Relaxed structures from a DFT study of La on Ti's site in BaTiO3 (P4mm)

They can include metastable forms and reference structures, such as a clean host or a free molecule. Learned potentials proposed many of the starting structures, and made any amorphous part.

A periodic cell (Ba12LaO36Ti11, charge -1), relaxed in r2SCAN:
60
Lattice="-3.972 -7.944 -4.1134 3.972 -7.944 4.1134 -7.944 3.972 4.1134" pbc="T T T"
Ti -6.043 -5.963 -2.17
O -1.976 -11.959 -1.982
O -6 -7.943 -2.01
O -7.991 -5.934 -1.99
O -1.97 -8.199 -1.924
O -4.229 -5.944 -1.923
Ba -7.931 -3.985 -0.061
O -5.941 -9.914 0.018
Ba -4.006 -7.968 0.011
Ba -0.003 -3.956 0.001
Ba -3.982 -3.947 0.011
O -2.011 -13.891 0.089
O -1.966 -9.976 0.115
O -9.938 -5.99 0.072
O -6.007 -5.936 0.123
O -5.923 -1.992 0.077
O -1.976 -1.934 0.138
O -1.984 -5.964 0.256
Ti -9.939 -6.033 1.942
Ti -5.886 -1.983 1.939
Ti -5.977 -9.934 1.97
O -3.947 -9.912 2.04
Ti -2.005 -9.943 1.957
Ti -5.976 -5.953 1.958
La -9.946 -1.987 2.011
Ti -1.979 -1.974 2.006
O -2.028 -11.891 2.12
O 0.003 -9.879 2.084
O -1.991 -7.951 2.141
O -5.95 -7.926 2.056
O 2.001 -7.897 2.133
O -7.93 -6.015 2.104
O -3.978 -5.974 2.137
Ti -1.999 -5.958 2.07
O 0.008 -5.961 2.125
O -5.915 -3.983 2.094
O -1.988 -3.978 2.131
O -3.935 -2.002 2.107
O 0.005 -2.039 2.081
O -5.917 0.018 2.083
O 2.017 -11.661 2.197
O -7.698 -1.986 2.168
O -5.944 -9.933 3.856
Ba -3.958 -7.929 4.049
Ba -7.973 -7.929 4.061
Ba -0.001 -7.944 4.091
Ba -7.936 -3.984 4.108
Ba -3.961 -3.952 4.076
Ba -0.021 -3.963 4.098
Ba -3.955 -0.015 4.074
O -1.991 -5.974 4.203
O -5.964 -5.924 4.204
O -5.935 -1.978 4.232
Ti -2.011 -5.964 6.076
Ti -5.984 -5.882 6.066
Ti -5.969 -1.985 6.07
O -3.945 -5.9 6.205
O -1.981 -3.983 6.152
O -3.98 -1.983 6.167
Ba -4.008 -3.987 8.176

A periodic cell (Ba12LaO36Ti11, charge +1), relaxed in r2SCAN:
60
Lattice="-3.972 -7.944 -4.1134 3.972 -7.944 4.1134 -7.944 3.972 4.1134" pbc="T T T"
Ti -6.154 -5.941 -2.069
La -2.034 -5.751 -2.098
O -1.971 -11.938 -2.003
O -2.076 -8.095 -1.963
O -3.43 -7.497 -2.033
O -7.946 -5.895 -2.016
O -5.946 -7.881 -1.915
Ba -3.983 -11.882 0.004
Ba -7.932 -7.934 -0.021
Ba -0.048 -7.91 -0.027
Ba -7.95 -3.937 -0.034
Ba -0.035 -3.904 0.002
O -5.934 -9.92 0.058
O -5.893 -5.914 0.063
Ba -3.96 -3.832 0.118
O -5.907 -1.968 0.09
O -1.858 -13.893 0.223
O -1.967 -9.968 0.151
O -1.978 -1.876 0.196
Ba -4.017 -8.022 0.279
O -2.039 -5.953 0.259
Ti -9.972 -6.097 1.899
Ti -5.912 -1.911 1.946
Ti -6.044 -9.925 1.994
Ti -1.986 -9.906 1.998
Ti -5.944 -5.883 1.96
Ti -1.939 -1.883 2.042
O -3.902 -10.001 2.116
O 0.007 -9.795 2.078
O -6.012 -7.904 2.073
O 1.962 -7.851 2.061
O -8.022 -5.882 2.053
Ti -1.977 -5.89 2.088
O 0.016 -5.926 2.132
O -5.939 -3.969 2.089
O -1.99 -3.982 2.146
O 0.02 -2.092 2.102
O -7.768 -1.993 2.093
O -3.94 -1.957 2.128
O -5.922 0.034 2.077
O -1.769 -11.989 2.168
O -1.994 -7.954 2.164
O -4.014 -5.946 2.16
O 1.922 -11.551 2.253
O -6.001 -9.928 3.883
Ba -8 -7.863 3.99
Ba -3.968 -7.914 4.036
Ba -3.971 -3.914 4.046
Ba 0.012 -7.907 4.097
O -6.017 -5.898 4.139
O -1.981 -5.964 4.191
O -5.987 -1.934 4.19
O -5.991 1.948 4.162
Ti -6.066 -5.812 5.975
Ti -5.998 -1.971 6.004
O -3.962 -5.934 6.112
Ti -2.097 -5.938 6.051
O -1.99 -3.997 6.148
O -4 -1.968 6.118
Ba -4.037 -4.013 7.965

A periodic cell (Ba26LaO78Ti25, charge -1), relaxed in r2SCAN:
130
Lattice="11.9159 3.972 0 0 11.9159 -4.1134 3.972 0 12.3402" pbc="T T T"
O 5.995 13.903 -4.036
Ti 1.987 9.848 -2.192
Ti 5.952 9.944 -2.163
Ti 9.914 9.947 -2.158
Ti 9.943 13.912 -2.167
O 1.988 7.898 -2
O 5.97 7.934 -2.013
O 4.004 9.882 -2.031
O 7.954 9.909 -2.011
O 11.911 9.921 -2.009
O 6.011 11.887 -2.026
O 9.923 11.904 -2.011
O 7.996 13.886 -1.991
O 11.9 13.855 -2.029
O 1.99 11.661 -1.93
O 1.989 1.988 -0.261
Ba 3.994 3.999 -0.075
Ba 7.936 3.976 -0.053
Ba 11.885 7.976 -0.069
Ba 3.981 7.958 -0.035
Ba 7.924 7.962 -0.04
Ba 4.016 11.897 0.018
Ba 7.943 11.925 -0.019
Ba 11.901 11.928 -0.034
O 1.982 5.993 0.082
O 5.95 5.966 0.095
O 9.89 5.967 0.065
O 1.988 9.898 0.142
O 5.956 9.938 0.107
O 9.924 9.941 0.1
O 9.942 13.913 0.116
Ti 6.046 1.993 1.935
Ti 5.935 5.963 1.949
Ti 9.835 5.96 1.922
Ti 1.975 6.051 1.93
Ti 9.923 9.928 1.949
La 1.981 1.994 2.01
Ti 1.981 9.946 1.968
Ti 5.961 9.925 1.966
Ti 9.919 13.895 1.969
O 6.002 4.001 2.084
O 9.884 3.958 2.083
O 3.991 6.022 2.092
O 7.894 5.986 2.122
O 5.966 7.967 2.099
O 9.875 7.984 2.086
O 3.98 9.948 2.11
O 7.936 9.959 2.104
O 11.886 9.99 2.089
O 5.956 11.915 2.11
O 9.917 11.935 2.106
O 11.914 13.92 2.112
O 4.232 1.981 2.189
O 1.988 4.241 2.2
O 11.648 5.977 2.187
O 1.985 8.002 2.152
Ba 11.878 3.946 4.127
Ba 4.011 4.004 4.133
Ba 7.935 3.97 4.101
Ba 7.931 7.949 4.087
Ba 3.974 7.956 4.092
Ba 11.876 7.983 4.125
Ba 3.98 11.916 4.093
Ba 7.939 11.92 4.078
Ba 11.908 11.93 4.09
O 5.946 5.965 4.23
O 5.959 9.913 4.211
O 9.93 9.934 4.227
O 9.953 13.904 4.212
O 13.905 13.91 4.238
O 6.007 1.992 4.27
O 9.878 5.965 4.261
O 13.897 9.982 4.264
O 1.974 1.995 4.38
Ti 5.959 1.985 6.128
Ti 5.959 5.967 6.082
Ti 9.919 5.955 6.087
Ti 5.951 9.927 6.063
Ti 9.927 9.932 6.075
Ti 13.899 9.938 6.084
Ti 9.918 13.905 6.06
Ti 13.886 13.899 6.073
O 7.966 1.999 6.234
O 5.956 3.995 6.221
O 9.928 3.981 6.228
O 3.971 5.967 6.227
O 7.933 5.967 6.238
Ti 13.895 5.966 6.19
O 5.957 7.946 6.208
O 9.926 7.96 6.227
O 3.977 9.937 6.22
O 7.948 9.937 6.219
O 11.908 9.94 6.224
O 5.96 11.89 6.154
O 9.931 11.919 6.22
O 13.904 11.933 6.243
O 11.929 13.908 6.21
O 3.972 1.997 6.253
O 13.897 3.977 6.265
O 11.893 5.969 6.255
O 13.894 7.97 6.26
Ba 3.978 3.98 8.206
Ba 7.937 3.969 8.194
Ba 11.903 3.971 8.211
Ba 3.965 7.935 8.188
Ba 7.949 7.938 8.187
Ba 11.904 7.956 8.211
Ba 3.946 11.894 8.155
Ba 7.97 11.897 8.155
Ba 11.925 11.915 8.19
O 5.969 1.989 8.254
O 5.953 5.977 8.32
O 9.918 5.963 8.339
O 13.875 5.966 8.334
O 5.96 9.902 8.294
O 9.933 9.934 8.325
O 13.897 9.938 8.341
O 13.906 13.907 8.324
Ti 5.944 1.979 10.19
Ti 5.954 5.946 10.17
Ti 9.928 5.975 10.18
Ti 13.89 5.965 10.194
O 3.945 1.987 10.266
O 7.98 1.986 10.269
O 5.958 3.994 10.27
O 9.93 3.974 10.331
O 13.905 3.98 10.34
O 7.948 5.951 10.33
O 11.909 5.956 10.32
O 13.903 7.942 10.338

A periodic cell (Ba12LaO36Ti11, charge -1), relaxed in HSE06:
60
Lattice="-3.972 -7.944 -4.1134 3.972 -7.944 4.1134 -7.944 3.972 4.1134" pbc="T T T"
Ti -6.036 -5.968 -2.191
O -1.974 -11.957 -1.971
O -6.003 -7.949 -2.002
O -7.986 -5.932 -1.988
O -1.967 -8.205 -1.915
O -4.237 -5.942 -1.915
Ba -7.935 -3.991 -0.099
Ba -4.03 -7.987 0.007
Ba -4.002 -3.933 0.002
O -2.011 -13.895 0.109
O -1.959 -9.973 0.139
O -5.944 -9.914 0.055
O -9.935 -5.991 0.101
O -6.008 -5.932 0.145
O -5.92 -1.992 0.1
O -1.976 -1.939 0.168
O -1.98 -5.959 0.26
Ti -2.011 -9.944 1.937
Ti -9.944 -6.024 1.926
Ti -5.983 -5.952 1.937
Ti -5.898 -1.983 1.921
Ti -5.992 -9.938 1.978
O -3.935 -9.907 2.044
Ti -2.002 -5.957 2.045
La -9.947 -1.987 1.997
Ti -1.984 -1.977 1.989
O -2.029 -11.883 2.122
O -7.951 -9.928 2.064
O 0.009 -9.875 2.09
O -5.942 -7.92 2.056
O -1.992 -7.945 2.142
O 2.005 -7.899 2.145
O -7.921 -6.013 2.117
O -3.969 -5.975 2.137
O 0.009 -5.961 2.128
O -5.909 -3.985 2.093
O -1.994 -3.981 2.136
O -3.935 -2.005 2.12
O 0.003 -2.04 2.093
O -5.91 0.021 2.082
O 2.023 -11.653 2.207
O -7.692 -1.985 2.184
O -5.941 -9.933 3.858
Ba -7.972 -7.925 4.023
Ba -3.962 -7.925 4.013
Ba -0.004 -7.947 4.071
Ba -7.917 -4.002 4.109
Ba -3.965 -3.952 4.071
Ba -0.029 -3.957 4.082
Ba -7.922 0.04 4.116
Ba -3.963 -0.013 4.07
O -1.989 -5.977 4.221
O -5.961 -5.921 4.223
O -5.939 -1.979 4.261
Ti -5.994 -5.891 6.042
Ti -2.015 -5.968 6.051
Ti -5.979 -1.984 6.054
O -3.932 -5.9 6.215
O -1.972 -3.986 6.154
Ba -4.005 -3.999 8.141

A periodic cell (Ba12LaO36Ti11, net moment 1 μB), relaxed in HSE06:
60
Lattice="-3.972 -7.944 -4.1134 3.972 -7.944 4.1134 -7.944 3.972 4.1134" pbc="T T T"
Ti -6.048 -5.966 -2.195
O -1.97 -11.941 -1.971
O -3.944 -9.893 -2.014
O -7.999 -5.917 -1.987
O -4.237 -5.975 -1.947
Ba -7.927 -3.996 -0.114
Ba -0.037 -11.908 -0.032
Ba -4.041 -7.991 0.035
Ba -3.986 -3.927 -0.035
O -2.027 -13.892 0.104
O -1.987 -9.951 0.144
O -5.948 -9.894 0.056
Ba 0.052 -7.951 0.054
O -5.98 -5.905 0.135
O -5.927 -1.998 0.101
O -1.977 -1.953 0.168
O -1.994 -5.967 0.262
Ti -2.026 -9.934 1.935
Ti -10.05 -6.075 1.903
Ti -5.846 -5.922 1.931
Ti -5.918 -1.993 1.914
O -5.963 -11.897 2.045
Ti -6.009 -9.997 1.987
Ti -1.937 -5.954 2.049
La -9.952 -2.059 2.011
Ti -2.042 -1.968 1.992
O -2.024 -11.876 2.103
O -3.955 -9.878 2.052
O 0.013 -9.877 2.086
O 2.004 -7.891 2.143
O -6.041 -7.827 2.063
O -7.942 -6.03 2.116
O -3.979 -5.956 2.13
O 0.001 -5.952 2.13
O -9.568 -4.31 2.137
O -5.946 -3.973 2.107
O -1.967 -3.968 2.14
O -3.936 -2.012 2.116
O -5.898 0.028 2.069
O -2.053 -0.004 2.103
O 2.009 -11.693 2.155
O -1.991 -7.929 2.152
O -7.697 -1.924 2.18
O -5.953 -9.897 3.864
Ba -3.975 -7.931 4.032
Ba -0.008 -7.949 4.071
Ba -3.958 -3.955 4.079
Ba -0.037 -3.958 4.104
Ba -7.958 0.017 4.086
Ba -3.957 -0.01 4.059
O -1.997 -5.966 4.22
O -5.957 -5.902 4.229
O -6.002 1.924 4.195
O -5.936 -1.968 4.273
Ti -5.993 -5.914 6.039
Ti -2.027 -6.012 6.052
Ti -5.951 -1.99 6.064
O -3.938 -5.909 6.213
O -3.986 -1.983 6.181
Ba -4.04 -4.004 8.123

A periodic cell (Ba12LaO36Ti11, charge +1), relaxed in HSE06:
60
Lattice="-3.972 -7.944 -4.1134 3.972 -7.944 4.1134 -7.944 3.972 4.1134" pbc="T T T"
Ti -6.173 -5.93 -2.081
O -1.975 -11.94 -2.001
O -3.374 -7.503 -2.037
O -2.076 -8.105 -1.942
O -5.959 -7.883 -1.894
Ba -7.947 -3.936 -0.056
Ba -4.004 -11.868 -0.007
Ba -0.041 -7.925 -0.036
Ba -0.039 -3.882 0.003
O -5.932 -9.924 0.087
O -5.901 -5.918 0.082
Ba -3.96 -3.812 0.121
O -5.89 -1.962 0.115
O -1.958 -9.982 0.179
O -1.979 -1.867 0.243
O -1.862 -13.9 0.25
Ba -4.026 -8.028 0.262
O -2.031 -5.945 0.257
Ti -9.971 -6.108 1.884
Ti -5.946 -5.877 1.929
Ti -5.906 -1.889 1.928
Ti -6.076 -9.923 1.994
Ti -1.991 -9.895 1.981
Ti -1.942 -1.854 2.044
La -9.934 -1.777 2.004
O -3.97 -13.832 2.094
O -3.878 -9.998 2.117
O 0.013 -9.782 2.086
O -6.006 -7.908 2.064
O 1.967 -7.854 2.069
O -8.022 -5.895 2.056
Ti -1.986 -5.872 2.053
O 0.013 -5.929 2.132
O -5.927 -3.985 2.082
O -1.999 -3.998 2.149
O 0.019 -2.102 2.111
O -7.738 -2.002 2.11
O -3.939 -1.966 2.146
O -5.913 0.039 2.075
O -1.769 -12.005 2.189
O -2.001 -7.962 2.153
O -4.015 -5.955 2.154
O 1.92 -11.542 2.274
O -5.989 -9.925 3.869
Ba -8.014 -7.864 3.969
Ba -3.966 -7.903 3.987
Ba -3.977 -3.915 4.03
Ba 0.005 -7.901 4.077
Ba -3.962 0.004 4.087
O -1.988 -5.968 4.197
O -6.026 -5.899 4.157
O -5.99 -1.938 4.217
O -5.999 1.935 4.193
Ti -2.112 -5.931 6.016
Ti -6.08 -5.821 5.957
Ti -6.015 -1.981 5.99
O -3.949 -5.929 6.118
O -4 -1.969 6.122
O -1.998 -4.002 6.152
Ba -4.044 -4.009 7.969

A periodic cell (Ba12LaO36Ti11, charge +1), relaxed in DD-RSH-CAM:
60
Lattice="-3.972 -7.944 -4.1134 3.972 -7.944 4.1134 -7.944 3.972 4.1134" pbc="T T T"
Ti -6.191 -5.932 -2.068
O -1.98 -11.943 -2.007
O -3.338 -7.508 -2.039
O -7.956 -5.893 -2.015
O -2.056 -8.118 -1.943
O -5.96 -7.881 -1.887
Ba -7.946 -3.936 -0.063
Ba -4.004 -11.866 -0.004
Ba -0.038 -7.93 -0.038
Ba -0.045 -3.875 0.002
O -5.936 -9.922 0.094
O -5.914 -5.92 0.087
Ba -3.956 -3.81 0.119
O -5.88 -1.958 0.117
O -1.958 -9.983 0.196
O -1.868 -13.9 0.278
Ba -4.025 -8.03 0.255
O -2.025 -5.937 0.265
O -1.977 -1.871 0.265
Ti -9.975 -6.11 1.883
Ti -5.948 -5.88 1.927
Ti -5.899 -1.887 1.923
Ti -6.081 -9.926 1.997
Ti -1.987 -9.891 1.986
La -9.906 -1.782 2.005
O -3.874 -9.989 2.121
O 0.014 -9.781 2.082
O -6.005 -7.906 2.06
O 1.964 -7.855 2.062
O -4.015 -5.957 2.145
O -8.023 -5.906 2.054
Ti -1.983 -5.872 2.052
O 0.015 -5.929 2.128
O -5.925 -3.989 2.07
O 0.02 -2.1 2.117
O -7.719 -2.002 2.105
O -3.94 -1.962 2.148
Ti -1.944 -1.857 2.055
O -5.918 0.043 2.067
O -1.794 -12.007 2.199
O 1.914 -11.539 2.25
O -2 -7.957 2.152
O -1.999 -3.998 2.154
O -5.995 -9.92 3.86
Ba -8.018 -7.864 3.968
Ba -3.964 -7.9 3.975
Ba -3.977 -3.917 4.023
Ba 0.009 -7.901 4.074
Ba -3.965 0.003 4.09
O -1.991 -5.965 4.199
O -6.028 -5.893 4.154
O -5.989 -1.939 4.217
O -6.008 1.932 4.204
Ti -6.077 -5.822 5.945
Ti -2.111 -5.932 6.01
Ti -6.016 -1.98 5.978
O -3.948 -5.924 6.116
O -4.005 -1.97 6.123
O -2.005 -4 6.15
Ba -4.053 -4.007 7.974

A periodic cell (Ba12LaO36Ti11, charge -1), relaxed in DD-RSH-CAM:
60
Lattice="-3.972 -7.944 -4.1134 3.972 -7.944 4.1134 -7.944 3.972 4.1134" pbc="T T T"
Ti -6.041 -5.969 -2.191
O -1.977 -11.959 -1.975
O -6.003 -7.949 -2.003
O -7.991 -5.934 -1.99
O -1.971 -8.211 -1.929
O -4.246 -5.944 -1.926
Ba -7.932 -3.995 -0.1
Ba -4.026 -7.986 0.01
Ba -3.999 -3.937 0.001
O -2.016 -13.899 0.119
O -1.961 -9.971 0.149
O -5.942 -9.914 0.06
O -9.937 -5.999 0.109
O -5.912 -1.992 0.107
O -6.004 -5.935 0.156
O -1.977 -1.941 0.183
O -1.981 -5.957 0.267
Ti -2.012 -9.945 1.937
Ti -9.945 -6.026 1.924
Ti -5.985 -5.953 1.94
Ti -5.894 -1.984 1.919
Ti -5.995 -9.939 1.978
O -3.931 -9.908 2.048
Ti -2.002 -5.957 2.04
La -9.944 -1.986 2.001
Ti -1.985 -1.977 1.992
O -2.029 -11.881 2.12
O -7.948 -9.928 2.063
O 0.012 -9.871 2.087
O -5.941 -7.919 2.057
O -1.99 -7.944 2.145
O 2.001 -7.896 2.14
O -7.918 -6.012 2.115
O -3.966 -5.973 2.14
O 0.012 -5.96 2.128
O -5.906 -3.986 2.093
O -1.992 -3.981 2.139
O -3.931 -2.003 2.121
O 0.004 -2.042 2.092
O -5.907 0.022 2.079
O 2.017 -11.644 2.194
O -7.681 -1.985 2.173
O -5.94 -9.934 3.855
Ba -7.978 -7.926 4.019
Ba -3.964 -7.922 4.015
Ba -0.003 -7.945 4.07
Ba -7.929 -3.995 4.1
Ba -3.963 -3.952 4.072
Ba -0.027 -3.958 4.083
Ba -7.931 0.034 4.106
Ba -3.961 -0.014 4.072
O -1.988 -5.976 4.22
O -5.966 -5.912 4.23
O -5.94 -1.98 4.275
Ti -2.016 -5.969 6.042
Ti -5.996 -5.888 6.037
Ti -5.979 -1.982 6.061
O -3.929 -5.899 6.212
O -1.971 -3.987 6.153
Ba -4.008 -4 8.134

A periodic cell (Ba12LaO36Ti11, net moment 1 μB), relaxed in DD-RSH-CAM:
60
Lattice="-3.972 -7.944 -4.1134 3.972 -7.944 4.1134 -7.944 3.972 4.1134" pbc="T T T"
Ti -6.044 -5.971 -2.19
O -1.97 -11.937 -1.972
O -3.961 -9.919 -2.018
O -4.243 -5.969 -1.958
O -7.993 -5.921 -1.987
Ba -7.927 -4.008 -0.121
Ba -0.043 -11.906 -0.027
Ba -4.044 -7.998 0.023
Ba -3.985 -3.92 -0.043
O -2.034 -13.891 0.116
O -5.951 -9.892 0.071
O -5.967 -5.906 0.149
O -5.919 -2 0.106
O -1.989 -9.951 0.153
O -1.979 -1.953 0.187
O -1.988 -5.966 0.268
Ti -2.024 -9.936 1.934
Ti -10.074 -6.069 1.9
Ti -5.821 -5.931 1.936
Ti -5.918 -1.998 1.912
O -5.96 -11.89 2.038
Ti -6.014 -9.995 1.993
O -3.95 -9.883 2.05
Ti -1.932 -5.951 2.045
La -9.941 -2.054 2.017
Ti -2.049 -1.973 2
O -2.027 -11.875 2.105
O 2.011 -11.672 2.15
O -7.957 -9.924 2.071
O 0.018 -9.868 2.085
O -1.991 -7.928 2.147
O 2 -7.886 2.139
O -6.029 -7.819 2.066
O -7.938 -6.038 2.114
O -3.972 -5.954 2.13
O 0.001 -5.954 2.124
O -9.626 -4.323 2.14
O -5.938 -3.98 2.102
O -1.975 -3.969 2.144
O -3.941 -2.008 2.121
O -5.899 0.031 2.06
O -2.059 -0.006 2.107
O -7.684 -1.938 2.173
O -5.949 -9.899 3.851
Ba -3.971 -7.933 4.027
Ba -0.004 -7.947 4.067
Ba -0.036 -3.963 4.104
Ba -3.957 -3.947 4.086
Ba -7.958 0.016 4.074
Ba -3.96 -0.009 4.063
O -1.994 -5.966 4.22
O -5.952 -5.891 4.227
Ba -7.893 -3.987 4.164
O -6.015 1.915 4.199
O -5.941 -1.969 4.287
Ti -2.014 -6.009 6.047
Ti -5.99 -5.905 6.03
Ti -5.947 -1.983 6.07
O -3.927 -5.905 6.204
Ba -4.046 -3.999 8.117
